Relaxed structures: In

Biaxial strain was applied to pure In in the (110) plane. Positive strain is tensile. The atoms and the rest of the lattice relaxed, so that the only stress is the imposed one.

In (I4/mmm), relaxed in PBE+D4 (VASP) (doubtful: the cell's symmetry or starting geometry may have kept it from a lower structure):
{"group": "I4/mmm", "cell": {"a": 3.399, "c": 4.522}, "sites": [["In", "2a", 0, 0, 0]]}

In (I4/mmm), +0.5% biaxial strain in the (110) plane, relaxed in PBEsol (our DFT code):
{"group": "Fmmm", "cell": {"a": 4.514, "b": 4.749, "c": 4.798}, "sites": [["In", "4a", 0, 0, 0]]}

In (I4/mmm), +0.5% biaxial strain in the (110) plane, relaxed in PBE+D4 (VASP):
{"group": "Fmmm", "cell": {"a": 4.546, "b": 4.785, "c": 4.831}, "sites": [["In", "4a", 0, 0, 0]]}

In (I4/mmm), +0.5% biaxial strain in the (110) plane, relaxed in r2SCAN (our DFT code):
{"group": "Fmmm", "cell": {"a": 4.586, "b": 4.752, "c": 4.825}, "sites": [["In", "4a", 0, 0, 0]]}

In (I4/mmm), +0.5% biaxial strain in the (110) plane, relaxed in PBE (SIESTA):
{"group": "Fmmm", "cell": {"a": 4.633, "b": 4.889, "c": 4.936}, "sites": [["In", "4a", 0, 0, 0]]}

In (I4/mmm), +1% biaxial strain in the (110) plane, relaxed in PBEsol (our DFT code):
{"group": "Fmmm", "cell": {"a": 4.536, "b": 4.666, "c": 4.822}, "sites": [["In", "4a", 0, 0, 0]]}

In (I4/mmm), +1% biaxial strain in the (110) plane, relaxed in r2SCAN (our DFT code):
{"group": "Fmmm", "cell": {"a": 4.609, "b": 4.671, "c": 4.849}, "sites": [["In", "4a", 0, 0, 0]]}

In (I4/mmm), +1.5% biaxial strain in the (110) plane, relaxed in PBEsol (our DFT code):
{"group": "Fmmm", "cell": {"a": 4.558, "b": 4.612, "c": 4.846}, "sites": [["In", "4a", 0, 0, 0]]}

In (I4/mmm), +1.5% biaxial strain in the (110) plane, relaxed in PBE+D4 (VASP):
{"group": "Fmmm", "cell": {"a": 4.591, "b": 4.641, "c": 4.879}, "sites": [["In", "4a", 0, 0, 0]]}

In (I4/mmm), +1.5% biaxial strain in the (110) plane, relaxed in r2SCAN (our DFT code):
{"group": "Fmmm", "cell": {"a": 4.632, "b": 4.644, "c": 4.873}, "sites": [["In", "4a", 0, 0, 0]]}

In (I4/mmm), +1.5% biaxial strain in the (110) plane, relaxed in PBE (SIESTA):
{"group": "Fmmm", "cell": {"a": 4.679, "b": 4.776, "c": 4.985}, "sites": [["In", "4a", 0, 0, 0]]}

In (I4/mmm), +1.5% biaxial strain in the (110) plane, other dimensions held, relaxed in PBEsol (our DFT code):
{"group": "Fmmm", "cell": {"a": 4.558, "b": 4.775, "c": 4.846}, "sites": [["In", "4a", 0, 0, 0]]}

In (I4/mmm), +1.5% biaxial strain in the (110) plane, other dimensions held, relaxed in PBE+D4 (VASP):
{"group": "Fmmm", "cell": {"a": 4.591, "b": 4.807, "c": 4.879}, "sites": [["In", "4a", 0, 0, 0]]}

In (I4/mmm), +1.5% biaxial strain in the (110) plane, other dimensions held, relaxed in r2SCAN (our DFT code):
{"group": "Fmmm", "cell": {"a": 4.632, "b": 4.801, "c": 4.873}, "sites": [["In", "4a", 0, 0, 0]]}

In (I4/mmm), +1.5% biaxial strain in the (110) plane, other dimensions held, relaxed in PBE (SIESTA):
{"group": "Fmmm", "cell": {"a": 4.679, "b": 4.911, "c": 4.985}, "sites": [["In", "4a", 0, 0, 0]]}
